NiAu4Cu2 (I4/mmm)

The starting structure is a calculated one from the Alexandria database (agm005912464).

The geometry is from r2SCAN (our DFT code, 500 eV cutoff) under symmetry constraints. Values from PBEsol (our DFT code), the machine-learned potential PET-OMat-S and the hybrid HSE06 (our DFT code) follow a separate relaxation.

Computing times, on virtual CPUs of a shared AMD EPYC server
Method | k-points | One run
r2SCAN (our DFT code) | 10×10×10 | 1.9 min on 2 CPUs
r2SCAN (VASP) | 10×10×10 | not given
PBEsol (our DFT code) | 10×10×10 | 93 s on 1 CPU
SCAN+rVV10 (VASP) | 10×10×10 | not given
r2SCAN (our DFT code, second run) | 10×10×10 | 44 s on 2 CPUs
HSE06 (our DFT code) | 10×10×10 | 38 s on 16 CPUs
PET-OMat-S | n/a | under 1 s on 1 CPU
One run is the wall time to compute the 7-atom cell from scratch, at fixed geometry with those k-points, plus any analysis of its bands, orbitals and charges, which differs between methods.

The properties listed below are for a state with no moment on Ni. HSE06 tends to make a metal's bands too wide and its moments too large, so a GGA is often nearer to measurement. The density of states is a broadened average over interpolated bands, and can be 20% or more from the value at the Fermi level itself.

Property | Method and value
Formation energy (eV/atom) | r2SCAN gives 0.025, PBEsol gives 0.036, PET-OMat-S gives 0.010, HSE06 gives 0.047
Bulk modulus (GPa) | PBEsol gives 159, PET-OMat-S gives 130
Density of states within 0.4 eV of E_F (states/eV per atom) | r2SCAN gives 0.43, PBEsol gives 0.46, HSE06 gives 0.27
Shear modulus (GPa) | PBEsol gives 51, PET-OMat-S gives 37

At 0 K, PBEsol finds a vibration that is very soft or unstable. In r2SCAN it is unstable against its elements.

The crystal is tetragonal (I4/mmm). Its primitive cell in POSCAR format:
NiAu4Cu2
1.0
-2.8074 2.8074 3.5026
2.8074 -2.8074 3.5026
2.8074 2.8074 -3.5026
Ni Cu Au
1 2 4
Direct
0 0 0
0.5 0 0.5
0 0.5 0.5
0.5 0.5 0.5
0.5 0 0
0 0 0.5
0 0.5 0